Relaxed structures: MgB4

In MgB4, one B atom in 32 (5-fold site) was replaced by O, Cl or Se. All runs used one cell of 40 atoms, in which the atoms and the lattice relaxed.

MgB4 (Pnma), relaxed in PBEsol (our DFT code):
{"group": "Pnma", "cell": {"a": 5.434, "b": 4.38, "c": 7.421}, "sites": [["B", "4c", 0.0543, 0.25, 0.6462], ["B", "4c", 0.2221, 0.25, 0.8457], ["B", "8d", 0.1329, 0.0579, 0.4368], ["Mg", "4c", 0.0492, 0.25, 0.1379]]}

O substituting for B (5-fold site) in MgB4 (Pnma), 1 in 32, relaxed in PBEsol (our DFT code):
40
Lattice="-5.3685 4.302 0.0238 5.4139 4.3584 0.0226 -0.0221 -4.3694 -7.5801" pbc="T T T"
B -3.407 -0.33 -7.093
B 1.958 -0.263 -7.054
B 1.988 2.345 -7.076
B 1.938 -1.945 -7.001
Mg -0.291 -1.109 -6.491
Mg -0.363 3.271 -6.493
B -2.383 1.008 -6.441
B 2.957 1.05 -6.373
B -4.194 0.97 -6.326
B 1.166 1.071 -6.332
B -1.504 1.019 -4.961
B 0.299 1.061 -4.857
B 3.867 1.073 -4.908
Mg 2.372 3.149 -4.836
Mg -3.02 3.334 -4.813
B 0.328 5.332 -4.805
B -0.709 -0.304 -4.271
B 4.696 2.392 -4.253
B -0.744 2.369 -4.241
B -0.73 4.032 -4.2
B 0.703 0.19 -3.289
B 0.703 1.861 -3.316
B 0.682 4.516 -3.226
B 0.698 6.177 -3.212
Mg -2.432 1.037 -2.808
B -0.38 -1.146 -2.712
Mg 3.068 1.128 -2.69
B -0.345 3.176 -2.645
B 1.464 3.173 -2.555
B -3.905 3.155 -2.547
B 4.018 3.441 -1.292
O -1.311 0.634 -1.194
Mg 0.574 1.296 -1.07
B -2.973 3.168 -1.068
B -1.181 3.222 -1.109
B 2.217 3.194 -0.999
Mg 0.379 5.343 -0.957
B -1.94 4.596 -0.448
B -1.966 6.346 -0.37
B -1.832 1.786 -0.347

O substituting for B (5-fold site) in MgB4 (Pnma), 1 in 32, relaxed in r2SCAN (VASP):
40
Lattice="-5.4308 4.3065 0.0262 5.4727 4.3581 0.0255 -0.0207 -4.3766 -7.5366" pbc="T T T"
B -3.45 -0.326 -7.056
B 1.955 -1.945 -6.969
B 1.967 -0.264 -7.02
B 2.002 2.349 -7.035
Mg -0.253 -1.112 -6.438
B -2.434 1.01 -6.381
Mg -0.299 3.235 -6.449
B -4.253 0.972 -6.308
B 1.164 1.072 -6.315
B 2.963 1.053 -6.319
B -1.538 1.014 -4.903
B 3.898 1.065 -4.86
B 0.276 1.059 -4.845
Mg 2.445 3.144 -4.81
Mg -3.007 3.326 -4.792
B 0.308 5.332 -4.792
B -0.724 -0.31 -4.241
B -0.763 2.364 -4.205
B 4.743 2.384 -4.22
B -0.743 4.028 -4.174
B 0.712 0.187 -3.279
B 0.706 1.856 -3.305
B 0.692 4.516 -3.218
B 0.71 6.175 -3.196
Mg -2.482 0.997 -2.753
B -0.366 -1.151 -2.683
Mg 3.05 1.124 -2.664
B -3.938 3.157 -2.554
B -0.332 3.183 -2.615
B 1.482 3.168 -2.565
B 4.081 3.431 -1.265
O -1.315 0.641 -1.166
Mg 0.542 1.329 -1.067
B -2.99 3.177 -1.076
B -1.189 3.234 -1.077
B 2.262 3.194 -1.015
Mg 0.347 5.332 -0.961
B -1.962 4.606 -0.432
B -1.99 6.356 -0.352
B -1.85 1.801 -0.325

Cl substituting for B (5-fold site) in MgB4 (Pnma), 1 in 32, relaxed in PBEsol (our DFT code):
40
Lattice="-5.547 4.3917 0.0809 5.5507 4.3968 0.0511 0.0179 -4.5058 -7.5828" pbc="T T T"
B 2.038 -0.274 -7.068
B 2.042 -1.978 -6.985
B -3.552 -0.336 -6.982
B 1.94 2.384 -6.963
Mg -0.182 -1.203 -6.481
Mg -0.323 3.085 -6.4
B -4.301 1.022 -6.274
B -2.484 0.995 -6.35
B 1.169 1.038 -6.295
B 2.933 1.073 -6.291
B -1.559 0.989 -4.886
B 3.977 1.024 -4.904
B 0.237 1.021 -4.828
Mg 2.495 3.073 -4.751
B 0.273 5.378 -4.782
Mg -3.072 3.365 -4.747
B -0.739 -0.367 -4.255
B -0.809 2.348 -4.155
B 4.825 2.351 -4.248
B -0.772 4.037 -4.187
B 0.721 0.147 -3.308
B 0.698 1.843 -3.298
B 0.639 4.539 -3.208
B 0.678 6.214 -3.173
Mg -2.676 0.913 -2.837
B -0.345 -1.248 -2.744
B -0.375 3.2 -2.589
B 1.446 3.19 -2.552
Mg -2.181 5.331 -2.63
B -4.057 3.18 -2.525
B 4.153 3.18 -1.316
Mg 1.121 1.276 -1.131
Cl -1.071 0.646 -1.009
B -3.121 3.276 -1.015
B 2.341 3.299 -1.033
B -1.3 3.365 -1.049
Mg 0.333 5.442 -0.912
B -2.109 4.7 -0.361
B -2.113 6.408 -0.288
B -2.031 2.12 -0.13

Se substituting for B (5-fold site) in MgB4 (Pnma), 1 in 32, relaxed in PBEsol (our DFT code):
40
Lattice="-5.57 4.4484 0.0667 5.5452 4.4173 0.0083 0.0516 -4.4961 -7.5688" pbc="T T T"
B -3.519 -0.314 -6.955
B 2.002 -0.299 -7.033
B 2.012 2.41 -6.987
B 2.054 -2.004 -6.943
Mg -0.185 -1.229 -6.508
Mg -0.298 3.228 -6.485
B -2.466 1.039 -6.36
B 1.199 1.056 -6.305
B 2.979 1.075 -6.331
B -4.282 1.03 -6.244
B -1.495 1.02 -4.949
B 4.015 1.038 -4.949
Mg 2.458 -0.884 -4.828
B 0.286 1.065 -4.835
Mg 2.507 3.154 -4.756
B 0.293 5.442 -4.803
B -0.703 -0.343 -4.274
B 4.859 2.387 -4.306
B -0.762 2.408 -4.208
B -0.756 4.102 -4.22
B 0.724 0.177 -3.302
B 0.723 1.905 -3.307
B 0.625 4.614 -3.21
B 0.639 6.3 -3.209
Mg -2.719 1.169 -3.022
B -0.353 -1.262 -2.737
B -0.389 3.267 -2.611
Mg -2.114 5.526 -2.64
B -4.087 3.258 -2.526
B 1.451 3.262 -2.533
B 4.203 3.111 -1.282
Se -1.204 0.668 -1.149
Mg 1.136 1.206 -1.126
B -1.338 3.428 -1.083
B -3.162 3.326 -1.013
B 2.294 3.299 -0.978
Mg 0.344 5.435 -0.926
B -2.173 4.744 -0.4
B -2.2 6.431 -0.347
B -2.067 2.146 -0.197

Se substituting for B (5-fold site) in MgB4 (Pnma), 1 in 32, relaxed in r2SCAN (VASP):
40
Lattice="-5.6143 4.4514 0.0719 5.5851 4.4151 0.008 0.0579 -4.5008 -7.5579" pbc="T T T"
B 2.001 -0.306 -7.029
B 2.03 2.409 -6.974
B 2.063 -2.011 -6.938
B -3.545 -0.315 -6.94
Mg -0.169 -1.245 -6.497
Mg -0.27 3.216 -6.468
B -2.491 1.038 -6.334
B 1.202 1.054 -6.306
B 2.984 1.075 -6.31
B -4.313 1.025 -6.238
B -1.517 1.016 -4.919
B 4.037 1.034 -4.938
Mg 2.495 -0.89 -4.831
B 0.277 1.067 -4.836
B 0.285 5.439 -4.808
Mg 2.55 3.165 -4.745
B -0.707 -0.351 -4.27
B 4.895 2.379 -4.302
B -0.774 2.409 -4.194
B -0.768 4.102 -4.217
B 0.731 0.175 -3.307
B 0.727 1.902 -3.306
B 0.636 4.614 -3.212
B 0.651 6.295 -3.208
Mg -2.725 1.173 -2.964
B -0.349 -1.276 -2.731
B -0.392 3.28 -2.6
Mg -2.106 5.513 -2.625
B -4.114 3.261 -2.536
B 1.456 3.258 -2.54
B 4.239 3.104 -1.275
Se -1.184 0.66 -1.098
Mg 1.156 1.199 -1.138
B -1.356 3.443 -1.067
B -3.184 3.331 -1.02
B 2.298 3.294 -0.982
Mg 0.336 5.433 -0.927
B -2.2 4.755 -0.394
B -2.225 6.438 -0.342
B -2.087 2.153 -0.196
